Computed properties of WO2Se (P4/mmm)

This crystal was modelled from WO2S (P4/mmm; itself made from WO3 by substitution) by replacing S by Se.

We optimised the atoms and lattice with plane-wave PBE in VASP, keeping the symmetry. For comparison we relaxed it with the machine-learned potential PET-OMat-S.

Computing times, on virtual CPUs of a shared server
Method | k-points | One run
PBE (VASP) | 9×9×7 | 38 s on 1 CPU
r2SCAN (VASP) | 9×9×7 | 1.7 min on 1 CPU
PET-OMat-S | n/a | under 1 s on 1 CPU
One run is the wall time to compute the 4-atom cell from scratch, at fixed geometry with those k-points, plus any analysis of its bands, orbitals and charges, which differs between methods.

A machine-learned potential finds that this structure, once disturbed, distorts and gains at least 86 meV per atom.

data_WO2Se
_symmetry_space_group_name_H-M 'P4/mmm'
_symmetry_Int_Tables_number 123
_cell_length_a 3.811
_cell_length_b 3.811
_cell_length_c 5.064
_cell_angle_alpha 90
_cell_angle_beta 90
_cell_angle_gamma 90
loop_
_atom_site_label
_atom_site_fract_x
_atom_site_fract_y
_atom_site_fract_z
O1 0 0.5 0
Se1 0 0 0.5
W1 0 0 0

W has 4 O at 1.91 and 2 Se at 2.53 Å.

Method | Formation energy (eV/atom) | Volume per atom (Å³) | Bulk modulus (GPa) | Highest TO phonon at Γ (cm⁻¹)
PBE | −1.376 | 18.38 | n/a | 589
PET-OMat-S | n/a | 18.66 | 150 | 633

It has no band gap in PBE.

At 0 K, PBE finds it unstable, with imaginary vibration at the zone centre (down to 195i cm⁻¹).